Relaxed structures: CaSnF6

In CaSnF6, one Sn atom in 4 was replaced by Ga, In or Sb. All runs used one cell of 32 atoms, in which the atoms and the lattice relaxed.

CaSnF6 (R-3), relaxed in PBE (VASP):
{"group": "R-3", "cell": {"a": 5.893, "c": 14.816}, "sites": [["Ca", "3a", 0, 0, 0], ["F", "18f", 0.0224, 0.4458, 0.2446], ["Sn", "3b", 0, 0, 0.5]]}

Ga substituting for Sn in CaSnF6 (R-3), 1 in 4, spin-polarized, relaxed in PBE (VASP):
{"group": "R-3", "cell": {"a": 11.796, "c": 14.723}, "sites": [["Ca", "3a", 0, 0, 0], ["Ca", "9e", 0, 0.5, 0], ["F", "18f", 0.0043, 0.2236, 0.7613], ["F", "18f", 0.0184, 0.7315, 0.7478], ["F", "18f", 0.0517, 0.8741, 0.9105], ["F", "18f", 0.0609, 0.1522, 0.4246], ["Ga", "3b", 0, 0, 0.5], ["Sn", "9d", 0, 0.5, 0.5]]}

In substituting for Sn in CaSnF6 (R-3), 1 in 4, spin-polarized, relaxed in PBE (VASP):
{"group": "R-3", "cell": {"a": 11.927, "c": 14.928}, "sites": [["Ca", "3a", 0, 0, 0], ["Ca", "9e", 0, 0.5, 0], ["F", "18f", 0.0076, 0.7298, 0.7592], ["F", "18f", 0.0135, 0.2323, 0.7535], ["F", "18f", 0.0421, 0.1594, 0.4186], ["F", "18f", 0.069, 0.8911, 0.9117], ["In", "3b", 0, 0, 0.5], ["Sn", "9d", 0, 0.5, 0.5]]}

Sb substituting for Sn in CaSnF6 (R-3), 1 in 4, spin-polarized, relaxed in PBE (VASP):
{"group": "R-3", "cell": {"a": 11.822, "c": 14.864}, "sites": [["Ca", "3a", 0, 0, 0], ["Ca", "9e", 0, 0.5, 0], ["F", "18f", 0.0082, 0.7228, 0.7584], ["F", "18f", 0.0135, 0.2254, 0.7534], ["F", "18f", 0.0378, 0.1568, 0.4203], ["F", "18f", 0.0612, 0.8833, 0.9116], ["Sb", "3b", 0, 0, 0.5], ["Sn", "9d", 0, 0.5, 0.5]]}
